Crystal record: MnCoB (Pnma)

This crystal was built from MnCoP (Pnma) by replacing P by B.

Method
The geometry is from PBEsol (VASP, 520 eV cutoff) under symmetry constraints. Values from the machine-learned potential PET-OMat-S follow a separate relaxation.

Computing times, on virtual CPUs of a shared server
Method | k-points | One run
PBEsol (VASP) | 5×9×5 | 2.9 min on 4 CPUs
PET-OMat-S | n/a | under 1 s on 1 CPU
One run is the wall time to compute the 12-atom cell from scratch, at fixed geometry with those k-points, plus any analysis of its bands, orbitals and charges, which differs between methods.

The density of states is a broadened average over interpolated bands, and can be 20% or more from the value at the Fermi level itself. The formation energy's elemental references include antiferromagnetic fcc Mn. Bulk MnCoB was computed with parallel spins. At its relaxed geometry under PBEsol, one antiparallel start ends about 60 meV per magnetic atom lower, so the moment, gap and stability given are not the ground state's.

Structure
Orthorhombic, Pnma (No. 62), with a = 5.325 Å, b = 3.155 Å, c = 6.146 Å
B 4c (0.235, 1/4, 0.128)
Mn 4c (0.023, 3/4, 0.331)
Co 4c (0.351, 1/4, 0.440)

Properties
Property | Method and value
Formation energy (eV/atom) | PBEsol gives −0.365, PET-OMat-S gives −0.343
Spin moment per atom (μB) | PBEsol gives 0.37
Volume per atom (Å³) | PBEsol gives 8.61, PET-OMat-S gives 9.08
Bulk modulus (GPa) | PET-OMat-S gives 210
Density of states within 0.4 eV of E_F (states/eV per atom) | PBEsol gives 0.89

It has no band gap in PBEsol, and the states at the Fermi level are mainly Mn d and Co d.

Stability
At 0 K, PET-OMat-S finds no imaginary vibration in a supercell of 48 atoms.